Ag2Cr5Ge4O14 (P1)

The starting structure is that of Na2Cu5Si4O14 (P-1), with Cu replaced by Cr, Na replaced by Ag, and Si replaced by Ge.

VASP relaxed the atoms and the lattice in PBE+U, with PBE PAW potentials (O, Cr_pv, Ge_d, Ag), a 520 eV cutoff, Gaussian smearing of 0.05 eV, U = 3.7 eV on Cr d and 4×3×3 k-points along the computed cell's own vectors. r2SCAN was run once at that geometry, with no U, from the same starting spins. Its potential for Cr has the 3p shell in the core. The spins are collinear and spin–orbit coupling is left out, so no moment has an orbital part. An atom's moment is the part within a sphere round it, so the atoms' moments needn't add up to the cell's. In a test, such moments on V to Ni lay typically 0.2 to 0.4 μB from measured ordered moments. In a test, a search of spin orders like the one below ended with antiparallel spins for three in four known antiferromagnets, and with parallel ones for seven in eight ferromagnets.

Computing times, on virtual CPUs of a shared server
Method | k-points | Work | Runs | Total CPU time
PBE+U (VASP) | 4×3×3 | 1 cell of 25 atoms, relaxed | 8 | 6.7 h
r2SCAN (VASP) | 4×3×3 | 1 cell of 25 atoms, fixed geometry | 1 | 98 min
A total includes any relaxation, mostly from another method's geometry, and further runs for band edges, spin states, other properties or references, whose cells and meshes can differ.

The relaxed crystal lies within 0.1 Å of the higher symmetry P-1. In a test of crystals so near a higher symmetry, about one in twenty had stopped over 1 meV per atom short of its minimum. The PBE+U formation energy is against the pure elements, each relaxed by the same method but with no U on Cr. It includes the fitted corrections of Wang et al. (2021) that the Materials Project uses: −0.687 eV for each O and −1.999 eV for each Cr. In a test on known compounds, such values lay typically 0.05 eV per atom from measured enthalpies, and over 0.18 in one case of ten. It doesn't show whether the crystal is stable against other compounds.

Property | Method and value
Net spin moment of the 25-atom cell | PBE+U gives 4.00 μB, r2SCAN gives 4.00 μB
Formation energy | PBE+U gives −1.833 eV/atom
Volume | PBE+U gives 14.38 Å³ per atom

In PBE+U the state given has antiparallel spins that don't cancel, and a gap at the computed k-points. Its spins started with sizes of 4 μB on Cr. The crystal was first relaxed from a start with parallel spins, and two other patterns of signs were then tried at that geometry. The lower lay 17 meV per atom of Cr below the first state, so it was relaxed in its turn and is the one given. The first had parallel spins, with a net moment of 20.00 μB for this cell. An order that wasn't tried may lie lower. The relaxation kept the symmetry of the atoms and their starting spins. Any distortions of under 0.02 Å were then averaged out. The crystal started in the space group P-1 and ended in P1. That change may belong to this one state at 0 K, and need not be seen in a sample.

The crystal is triclinic (P1). Its 25-atom cell in POSCAR format:
Ag2Cr5Ge4O14
1.0
6.2396 -0.0182 -0.0252
3.0252 7.6275 -0.1028
0.4215 3.7694 7.4992
O Cr Ge Ag
14 5 4 2
Direct
0.1913 0.0967 0.9658
0.0385 0.5012 0.793
0.1073 0.8589 0.7459
0.8923 0.1407 0.2542
0.2829 0.1154 0.435
0.4285 0.3051 0.068
0.9614 0.4983 0.2071
0.8103 0.9029 0.0343
0.7164 0.8836 0.565
0.809 0.2822 0.5238
0.5054 0.7157 0.2609
0.4955 0.2859 0.7389
0.1893 0.7184 0.4759
0.5714 0.6952 0.9321
0.8243 0.0737 0.7774
0.5001 0.5017 0.5001
0.1761 0.9262 0.2226
0.4191 0.8902 0.683
0.5808 0.1082 0.3166
0.7013 0.7193 0.0992
0.9855 0.2582 0.3586
0.0137 0.7415 0.6416
0.2994 0.2809 0.9007
0.2523 0.6192 0.0773
0.7479 0.3808 0.9231

Spin moments in μB, in the same order of atoms:
PBE+U: 0.02 0.00 0.00 0.00 −0.01 −0.01 0.00 −0.02 0.01 −0.01 0.00 −0.02 0.00 0.01 3.71 3.70 −3.70 −3.70 3.71 0.00 0.01 0.00 0.00 0.00 0.01
r2SCAN: 0.02 0.00 0.00 0.00 −0.01 0.00 0.00 −0.02 0.01 0.00 0.01 −0.01 0.00 0.00 3.67 3.65 −3.66 −3.65 3.67 0.00 0.01 0.00 0.01 −0.01 0.02